Relaxed structures: In2PAs

One point defect at a time was put into In2PAs: P vacancy; In-on-P antisite; As vacancy. The perfect cell has 32 atoms. Its lattice was held, and the atoms relaxed.

A neutral P vacancy in In2PAs (P-4m2), 32-atom cell, relaxed in r2SCAN (VASP):
{"group": "I-42m", "cell": {"a": 12.013, "c": 12.011}, "sites": [["As", "16j", 0.0015, 0.2461, 0.7441], ["In", "8i", 0.1175, 0.1175, 0.6035], ["In", "8i", 0.1246, 0.1246, 0.1239], ["In", "16j", 0.1246, 0.373, 0.8771], ["P", "2a", 0, 0, 0], ["P", "4c", 0, 0.5, 0], ["P", "8i", 0.2489, 0.2489, 0.9991]]}

A neutral In-on-P antisite in In2PAs (P-4m2), 32-atom cell, relaxed in r2SCAN (VASP):
{"group": "I-42m", "cell": {"a": 12.013, "c": 12.011}, "sites": [["As", "16j", 0.0014, 0.2499, 0.7456], ["In", "2b", 0, 0, 0.5], ["In", "8i", 0.1195, 0.1195, 0.1268], ["In", "8i", 0.1403, 0.1403, 0.6141], ["In", "16j", 0.1226, 0.3742, 0.8786], ["P", "2a", 0, 0, 0], ["P", "4c", 0, 0.5, 0], ["P", "8i", 0.2377, 0.2377, 0.9969]]}

A neutral As vacancy in In2PAs (P-4m2), 32-atom cell, spin-polarized, relaxed in r2SCAN (VASP):
{"group": "I-42m", "cell": {"a": 12.013, "c": 12.011}, "sites": [["As", "2b", 0, 0, 0.5], ["As", "4c", 0, 0.5, 0], ["As", "8i", 0.2346, 0.2346, 0.004], ["In", "8i", 0.1005, 0.1005, 0.1333], ["In", "8i", 0.132, 0.132, 0.6227], ["In", "16j", 0.1244, 0.3709, 0.8713], ["P", "16j", 0.0013, 0.2488, 0.7457]]}
